Computed properties of Lu2Hf2O7 (Fd-3m)

This crystal was derived from Lu2Ti2O7 (Fd-3m) by replacing Ti by Hf.

PBEsol: plane-wave DFT (VASP), gave the structure
PBE0: hybrid DFT (Quantum ESPRESSO), at the PBEsol geometry
MACE-MPA-0: machine-learned potential, relaxed for itself
r2SCAN: meta-GGA DFT (GPAW), at the PBEsol geometry

Computing times, on virtual CPUs of a shared server
Method | k-points | One run
PBEsol (VASP) | 4×4×4 | not given
r2SCAN (GPAW) | 4×4×4 | 22 min on 8 CPUs
PBE0 (Quantum ESPRESSO) | 2×2×2 | not given
MACE-MPA-0 | n/a | under 1 s on 1 CPU
One run is the wall time to compute the 22-atom cell from scratch, at fixed geometry with those k-points, plus any analysis of its bands, orbitals and charges, which differs between methods.

PBEsol (VASP): With the Lu_3 pseudopotential, Lu's bonds to O and F come out up to about 1% shorter than in all-electron runs with the same functional, and volumes up to 4% smaller.

{"space_group": "Fd-3m (No. 227, origin choice 1)", "abc_angstrom": [10.253, 10.253, 10.253], "angles": [90, 90, 90], "sites": [["O", "8b", 0, 0, 0.5], ["O", "48f", 0, 0, 0.2181], ["Hf", "16c", 0.125, 0.125, 0.125], ["Lu", "16d", 0.125, 0.125, 0.625]]}

Lu has 8 O at 2.22 to 2.42 Å; Hf has 6 O at 2.05 Å.

Property | Method and value
Band gap (eV) | PBEsol gives 2.50, PBE0 gives 4.90, r2SCAN gives 3.03
Formation energy (eV/atom) | PBEsol gives −3.674, MACE-MPA-0 gives −3.728
Volume per atom (Å³) | PBEsol gives 12.25, MACE-MPA-0 gives 12.70
Bulk modulus (GPa) | PBEsol gives 188, MACE-MPA-0 gives 193
Harmonic-mean electron mass (m_e) | PBEsol gives 0.521
Shear modulus (GPa) | PBEsol gives 103, MACE-MPA-0 gives 105
Debye temperature from elasticity (K) | PBEsol gives 460, MACE-MPA-0 gives 466

In PBEsol the gap is direct; the valence edge is mainly O p; the conduction edge is mainly Hf d and O p.

At 0 K, PBEsol finds no imaginary vibration at the zone centre, though local-orbital PBE in the program CP2K finds it unstable, with imaginary vibration at the zone centre (down to 39i cm⁻¹).